Computed properties of SrHfCO (P3m1)

SrHfCO was modelled from PbSnCO (P3m1; itself made from GaN by substitution) by replacing Pb by Sr, then replacing Sn by Hf.

Method
VASP relaxed the cell in PBEsol, with PBE PAW potentials (C, O, Sr_sv, Hf_pv), a 520 eV cutoff, Gaussian smearing of 0.1 eV. That geometry also served for the hybrid HSE06@PBE (GPAW) and SCAN (VASP). A copy was also relaxed with the machine-learned potential MACE-MPA-0.

Computing times, on virtual CPUs of a shared server
Method | k-points | One run
PBEsol (VASP) | 12×12×6 | not given
SCAN (VASP) | 12×12×6 | not given
HSE06@PBE (GPAW) | 7×7×4 | 4.9 min on 4 CPUs
MACE-MPA-0 | n/a | under 1 s on 1 CPU
One run is the wall time to compute the 4-atom cell from scratch, at fixed geometry with those k-points, plus any analysis of its bands, orbitals and charges, which differs between methods.

The HSE06@PBE k-mesh misses a band edge, which was reached by a step of 0.09 eV along the PBEsol bands. The formation energy's elemental references include diamond-cubic C.

Structure
The crystal is trigonal (P3m1). Its primitive cell in extended XYZ format, in Å:
4
Lattice="3.7434 0 0 -1.8717 3.2419 0 0 0 6.0223" pbc="T T T"
C 1.872 1.081 2.575
O 0 0 5.026
Hf 0 0 3.039
Sr 1.872 1.081 5.922

Sr has 1 C at 2.68 and 3 O at 2.34 Å; Hf has 3 C at 2.21 and 1 O at 1.99 Å.

Properties
Property | Method and value
Band gap (eV) | PBEsol gives 1.41, HSE06@PBE gives 2.28, SCAN gives 1.80
Formation energy (eV/atom) | PBEsol gives −1.480, MACE-MPA-0 gives −1.513
Volume per atom (Å³) | PBEsol gives 18.27, MACE-MPA-0 gives 18.38
Bulk modulus (GPa) | MACE-MPA-0 gives 103
Harmonic-mean electron mass (m_e) | SCAN gives 0.443
Harmonic-mean hole mass (m_e) | SCAN gives 1.45

In PBEsol the gap is indirect; the valence edge is mainly C p and Hf d.

Stability
At 0 K, PBEsol finds no imaginary vibration at the zone centre.